Relaxed structures: BaTiH4

Films of BaTiH4 with (11-20) faces were cut to different thicknesses. Each has the bulk's composition, and bare surfaces. Indices refer to the conventional cell of the ordered crystal (R-3m). The in-plane lattice was held at the bulk's, and all atoms relaxed.

BaTiH4 (R-3m), relaxed in r2SCAN:
{"group": "R-3m", "cell": {"a": 3.535, "c": 19.566}, "sites": [["Ba", "3b", 0, 0, 0.5], ["H", "6c", 0, 0, 0.0939], ["H", "6c", 0, 0, 0.3551], ["Ti", "3a", 0, 0, 0]]}

The (11-20) surface of BaTiH4 (R-3m), 3.4 Å film, relaxed in r2SCAN:
12
Lattice="6.8314 -0.0596 0 -1.7795 5.8611 0 0 0 14.7219" pbc="T T F"
Ba 3.416 -0.03 6.067
H 6.117 1.123 6.253
H -1.065 4.679 6.253
H 4.135 2.399 6.766
H 0.917 3.403 6.766
Ti -0.89 2.931 7.157
Ti 0 0 7.565
H 1.807 0.472 7.956
H 3.245 5.329 7.956
H -0.176 1.748 8.469
H 5.228 4.053 8.469
Ba 2.526 2.901 8.655

The (11-20) surface of BaTiH4 (R-3m), 3.4 Å film, relaxed in PBEsol:
12
Lattice="6.8438 0 0 -1.7329 5.7075 0 0 0 14.7219" pbc="T T F"
Ba 3.422 0 6.098
H 6.094 1.129 6.248
H -0.983 4.578 6.248
H 4.166 2.418 6.74
H 0.945 3.29 6.74
Ti -0.866 2.854 7.156
Ti 0 0 7.566
H 1.812 0.436 7.982
H 3.299 5.272 7.982
H -0.117 1.724 8.474
H 5.227 3.983 8.474
Ba 2.555 2.854 8.624

The (11-20) surface of BaTiH4 (R-3m), 5.2 Å film, relaxed in r2SCAN:
18
Lattice="6.8314 -0.0596 0 -1.7795 5.8611 0 0 0 16.4438" pbc="T T F"
Ba 3.416 -0.03 6.132
H 4.209 2.51 6.166
H 0.843 3.291 6.166
H 6.062 0.926 6.632
H -1.01 4.875 6.632
Ti -0.89 2.931 6.929
Ti 0 0 8.222
H 1.95 0.443 8.222
H 0.129 2.072 8.222
Ba 2.526 2.901 8.222
H 4.923 3.729 8.222
H 3.102 5.358 8.222
Ti -0.89 2.931 9.515
H 6.062 0.926 9.811
H -1.01 4.875 9.811
Ba 3.416 -0.03 10.312
H 4.209 2.51 10.277
H 0.843 3.291 10.277

The (11-20) surface of BaTiH4 (R-3m), 5.2 Å film, relaxed in PBEsol:
18
Lattice="6.8438 0 0 -1.7329 5.7075 0 0 0 16.4438" pbc="T T F"
Ba 3.422 0 6.173
H 4.24 2.499 6.203
H 0.871 3.208 6.203
H 6.066 0.927 6.647
H -0.955 4.78 6.647
Ti -0.866 2.854 6.935
Ti 0 0 8.222
H 1.943 0.424 8.222
H 0.168 2.009 8.222
Ba 2.555 2.854 8.222
H 4.943 3.699 8.222
H 3.168 5.283 8.222
Ti -0.866 2.854 9.509
H 6.066 0.927 9.796
H -0.955 4.78 9.796
H 4.24 2.499 10.241
H 0.871 3.208 10.241
Ba 3.422 0 10.271

The (11-20) surface of BaTiH4 (R-3m), 6.9 Å film, relaxed in r2SCAN:
24
Lattice="6.8314 -0.0596 0 -1.7795 5.8611 0 0 0 18.1657" pbc="T T F"
Ba 3.416 -0.03 5.952
H 4.258 2.451 6.29
H 0.794 3.351 6.29
H 6.209 1.038 6.666
H -1.157 4.763 6.666
Ti -0.89 2.931 7.101
H 1.852 0.51 7.846
H 3.2 5.292 7.846
Ti 0 0 8.172
Ba 2.526 2.901 8.26
H 0.04 2.161 8.477
H 5.012 3.64 8.477
H 5.901 0.71 9.689
H -0.849 5.092 9.689
Ba 3.416 -0.03 9.906
Ti -0.89 2.931 9.994
H 4.09 2.361 10.319
H 0.962 3.44 10.319
Ti 0 0 11.065
H -0.268 1.833 11.5
H 5.32 3.969 11.5
H 1.684 0.42 11.875
H 3.368 5.381 11.875
Ba 2.526 2.901 12.214

The (11-20) surface of BaTiH4 (R-3m), 6.9 Å film, relaxed in PBEsol:
24
Lattice="6.8438 0 0 -1.7329 5.7075 0 0 0 18.1657" pbc="T T F"
Ba 3.422 0 6.016
H 4.287 2.439 6.34
H 0.824 3.268 6.34
H 6.208 1.032 6.67
H -1.097 4.676 6.67
Ti -0.866 2.854 7.116
H 1.842 0.498 7.873
H 3.268 5.209 7.873
Ti 0 0 8.18
Ba 2.555 2.854 8.284
H 0.084 2.069 8.48
H 5.026 3.638 8.48
H 5.893 0.784 9.685
H -0.782 4.923 9.685
Ba 3.422 0 9.882
Ti -0.866 2.854 9.986
H 4.135 2.356 10.293
H 0.976 3.352 10.293
Ti 0 0 11.05
H -0.231 1.822 11.496
H 5.342 3.886 11.496
H 1.691 0.414 11.825
H 3.42 5.293 11.825
Ba 2.555 2.854 12.15

The (11-20) surface of BaTiH4 (R-3m), 8.6 Å film, relaxed in r2SCAN:
30
Lattice="6.8314 -0.0596 0 -1.7795 5.8611 0 0 0 19.8876" pbc="T T F"
Ba 3.416 -0.03 5.968
H 4.357 2.408 6.223
H 0.695 3.394 6.223
H 6.302 1.026 6.741
H -1.25 4.775 6.741
Ti -0.89 2.931 7.148
H 1.841 0.458 7.908
H 3.211 5.343 7.908
Ba 2.526 2.901 7.989
Ti 0 0 8.301
H 0.043 2.041 8.488
H 5.009 3.761 8.488
Ba 3.416 -0.03 9.944
H 5.973 0.618 9.944
H 4.085 2.365 9.944
Ti -0.89 2.931 9.944
H 0.967 3.437 9.944
H -0.921 5.184 9.944
H 0.043 2.041 11.4
H 5.009 3.761 11.4
Ti 0 0 11.587
Ba 2.526 2.901 11.899
H 1.841 0.458 11.979
H 3.211 5.343 11.979
Ti -0.89 2.931 12.74
H 6.302 1.026 13.146
H -1.25 4.775 13.146
H 4.357 2.408 13.665
H 0.695 3.394 13.665
Ba 3.416 -0.03 13.92

The (11-20) surface of BaTiH4 (R-3m), 8.6 Å film, relaxed in PBEsol:
30
Lattice="6.8438 0 0 -1.7329 5.7075 0 0 0 19.8876" pbc="T T F"
Ba 3.422 0 6.035
H 4.397 2.386 6.278
H 0.714 3.321 6.278
H 6.349 1.032 6.771
H -1.238 4.675 6.771
Ti -0.866 2.854 7.192
H 1.827 0.435 7.926
H 3.284 5.272 7.926
Ba 2.555 2.854 8.01
Ti 0 0 8.326
H 0.104 1.98 8.518
H 5.006 3.727 8.518
Ba 3.422 0 9.944
H 5.966 0.697 9.944
H 4.125 2.367 9.944
Ti -0.866 2.854 9.944
H 0.986 3.341 9.944
H -0.855 5.011 9.944
H 0.104 1.98 11.369
H 5.006 3.727 11.369
Ti 0 0 11.562
Ba 2.555 2.854 11.877
H 1.827 0.435 11.961
H 3.284 5.272 11.961
Ti -0.866 2.854 12.696
H 6.349 1.032 13.116
H -1.238 4.675 13.116
H 4.397 2.386 13.61
H 0.714 3.321 13.61
Ba 3.422 0 13.852
